Relaxed structures: RuIr2Co

One point defect at a time was put into RuIr2Co: Co vacancy; Ru vacancy; Ir vacancy (site 1 of 2). The perfect cell has 32 atoms. Its lattice was held, and the atoms relaxed.

A neutral Co vacancy in RuIr2Co (I-4m2), 32-atom cell, relaxed in r2SCAN:
{"group": "P-4m2", "cell": {"a": 7.449, "c": 7.542}, "sites": [["Co", "1b", 0.5, 0.5, 0], ["Co", "2g", 0, 0.5, 0.9998], ["Co", "4i", 0.2503, 0.2503, 0.5], ["Ir", "1c", 0.5, 0.5, 0.5], ["Ir", "1d", 0, 0, 0.5], ["Ir", "2g", 0, 0.5, 0.4991], ["Ir", "4h", 0.2527, 0.2527, 0], ["Ir", "4j", 0, 0.2487, 0.7511], ["Ir", "4k", 0.2505, 0.5, 0.2509], ["Ru", "4j", 0, 0.2485, 0.2489], ["Ru", "4k", 0.25, 0.5, 0.7493]]}

A neutral Co vacancy in RuIr2Co (I-4m2), 32-atom cell, relaxed in PBEsol:
{"group": "P-4m2", "cell": {"a": 7.424, "c": 7.508}, "sites": [["Co", "1b", 0.5, 0.5, 0], ["Co", "2g", 0, 0.5, 0.9998], ["Co", "4i", 0.2505, 0.2505, 0.5], ["Ir", "1c", 0.5, 0.5, 0.5], ["Ir", "1d", 0, 0, 0.5], ["Ir", "2g", 0, 0.5, 0.4992], ["Ir", "4h", 0.2524, 0.2524, 0], ["Ir", "4j", 0, 0.2487, 0.7511], ["Ir", "4k", 0.2504, 0.5, 0.2508], ["Ru", "4j", 0, 0.2485, 0.2488], ["Ru", "4k", 0.2501, 0.5, 0.7494]]}

A neutral Ru vacancy in RuIr2Co (I-4m2), 32-atom cell, spin-polarized, relaxed in r2SCAN:
{"group": "P-4m2", "cell": {"a": 7.449, "c": 7.542}, "sites": [["Co", "4j", 0, 0.2483, 0.7504], ["Co", "4k", 0.2524, 0.5, 0.2498], ["Ir", "1c", 0.5, 0.5, 0.5], ["Ir", "1d", 0, 0, 0.5], ["Ir", "2g", 0, 0.5, 0.5046], ["Ir", "4h", 0.2526, 0.2526, 0], ["Ir", "4j", 0, 0.2513, 0.2507], ["Ir", "4k", 0.2511, 0.5, 0.7523], ["Ru", "1a", 0, 0, 0], ["Ru", "2g", 0, 0.5, 0.0011], ["Ru", "4i", 0.2504, 0.2504, 0.5]]}

A neutral Ru vacancy in RuIr2Co (I-4m2), 32-atom cell, spin-polarized, relaxed in PBEsol:
{"group": "P-4m2", "cell": {"a": 7.424, "c": 7.508}, "sites": [["Co", "4j", 0, 0.2493, 0.7493], ["Co", "4k", 0.2489, 0.5, 0.2524], ["Ir", "1c", 0.5, 0.5, 0.5], ["Ir", "1d", 0, 0, 0.5], ["Ir", "2g", 0, 0.5, 0.5044], ["Ir", "4h", 0.2535, 0.2535, 0], ["Ir", "4j", 0, 0.2516, 0.2502], ["Ir", "4k", 0.2513, 0.5, 0.7518], ["Ru", "1a", 0, 0, 0], ["Ru", "2g", 0, 0.5, 0.0011], ["Ru", "4i", 0.25, 0.25, 0.5]]}

A neutral Ir vacancy (site 1 of 2) in RuIr2Co (I-4m2), 32-atom cell, spin-polarized, relaxed in r2SCAN:
{"group": "P-4m2", "cell": {"a": 7.449, "c": 7.542}, "sites": [["Co", "1a", 0, 0, 0], ["Co", "1b", 0.5, 0.5, 0], ["Co", "2g", 0, 0.5, 0.0033], ["Co", "4i", 0.2443, 0.2443, 0.5], ["Ir", "1c", 0.5, 0.5, 0.5], ["Ir", "2g", 0, 0.5, 0.5002], ["Ir", "4h", 0.2491, 0.2491, 0], ["Ir", "4j", 0, 0.2471, 0.7457], ["Ir", "4k", 0.2503, 0.5, 0.2494], ["Ru", "4j", 0, 0.246, 0.2536], ["Ru", "4k", 0.2503, 0.5, 0.7499]]}

A neutral Ir vacancy (site 1 of 2) in RuIr2Co (I-4m2), 32-atom cell, spin-polarized, relaxed in PBEsol:
{"group": "P-4m2", "cell": {"a": 7.424, "c": 7.508}, "sites": [["Co", "1a", 0, 0, 0], ["Co", "1b", 0.5, 0.5, 0], ["Co", "2g", 0, 0.5, 0.0046], ["Co", "4i", 0.2509, 0.2509, 0.5], ["Ir", "1c", 0.5, 0.5, 0.5], ["Ir", "2g", 0, 0.5, 0.5004], ["Ir", "4h", 0.2504, 0.2504, 0], ["Ir", "4j", 0, 0.2458, 0.7448], ["Ir", "4k", 0.251, 0.5, 0.2503], ["Ru", "4j", 0, 0.2475, 0.2524], ["Ru", "4k", 0.2497, 0.5, 0.7497]]}
